Computed properties of CdPb4S4Se (R3m)

This crystal was derived from MgPb4S4Se (R3m; itself made from PbS by substitution) by replacing Mg by Cd.

We optimised the atoms and lattice with plane-wave HSE06 in VASP, keeping the symmetry. For comparison we relaxed it with r2SCAN (VASP).

Computing times, on virtual CPUs of a shared AMD EPYC server
Method | k-points | One run
HSE06 (VASP) | 3×3×3 | 4.5 min on 12 CPUs
r2SCAN (VASP) | 7×7×7 | 3.9 min on 6 CPUs
mBEEF (VASP) | 7×7×7 | 7.3 min on 2 CPUs
TPSS (VASP) | 7×7×7 | 27 min on 1 CPU
One run is the wall time to compute the 10-atom cell from scratch, at fixed geometry with those k-points, plus any analysis of its bands, orbitals and charges, which differs between methods. Semilocal runs correct the energies, forces and stresses of HSE06 (VASP) for a coarse k-mesh, and a single run's time leaves them out.

Spin-orbit coupling is left out of the properties listed below, though the crystal holds Pb. The formation energy's elemental references include the S8 molecule. The HSE06 k-mesh is coarse, which can put its gap about 0.1 eV off.

The crystal is trigonal (R3m). Its primitive cell in JSON:
{"lattice_angstrom": [[-2.0875, 3.6157, 0.0], [2.0875, 3.6157, 0.0], [-2.0875, -1.2052, -17.0474]], "species": ["Cd", "S", "S", "S", "S", "Se", "Pb", "Pb", "Pb", "Pb"], "fractional": [[0.6021, 0.7959, 0.1938], [0.698, 0.6039, 0.9058], [0.0993, 0.8013, 0.702], [0.5006, 0.9988, 0.4982], [0.2964, 0.4072, 0.1109], [0.9047, 0.1906, 0.2859], [0.9978, 0.0044, 0.0066], [0.3991, 0.2019, 0.8028], [0.8004, 0.3992, 0.5987], [0.2016, 0.5968, 0.3953]]}

Method | Band gap (eV) | Formation energy (eV/atom) | Volume per atom (Å³)
HSE06 | 1.01 | −0.562 | 25.73
r2SCAN | 0.85 | −0.669 | 25.85

In HSE06 the gap is direct; the valence edge is mainly S p and Pb s; the conduction edge is mainly Pb p and S s. PBEsol in the program VASP disagrees on the band gap, giving 0.36 eV. Local-orbital WC in the program SIESTA disagrees on the band gap, giving 0.51 eV.

At 0 K, the machine-learned potential PET-OMAD-S finds no imaginary vibration in a supercell of 40 atoms.